Relaxed structures: Ge2SiN4

In Ge2SiN4, every Si atom was replaced by Sn or Hf. Each began in the structure of Ge2SiN4, and the atoms and the lattice relaxed within its symmetry.

Ge2SnN4 (Pm), relaxed in PBEsol (Quantum ESPRESSO):
{"group": "Pm", "cell": {"a": 8.227, "b": 3.194, "c": 8.25, "beta": 118.37}, "sites": [["Ge", "1a", 0.5992, 0, 0.7616], ["Ge", "1b", 0.4242, 0.5, 0.2567], ["Ge", "1b", 0.7515, 0.5, 0.1554], ["Ge", "1b", 0.8244, 0.5, 0.5811], ["N", "1a", 0.3473, 0, 0.6751], ["N", "1a", 0.3722, 0, 0.3365], ["N", "1a", 0.6764, 0, 0.017], ["N", "1a", 0.9624, 0, 0.6405], ["N", "1b", 0.0037, 0.5, 0.2855], ["N", "1b", 0.2857, 0.5, 0.0063], ["N", "1b", 0.6716, 0.5, 0.3295], ["N", "1b", 0.6831, 0.5, 0.7046], ["Sn", "1a", 0.1617, 0, 0.4031], ["Sn", "1a", 0.2366, 0, 0.847]]}
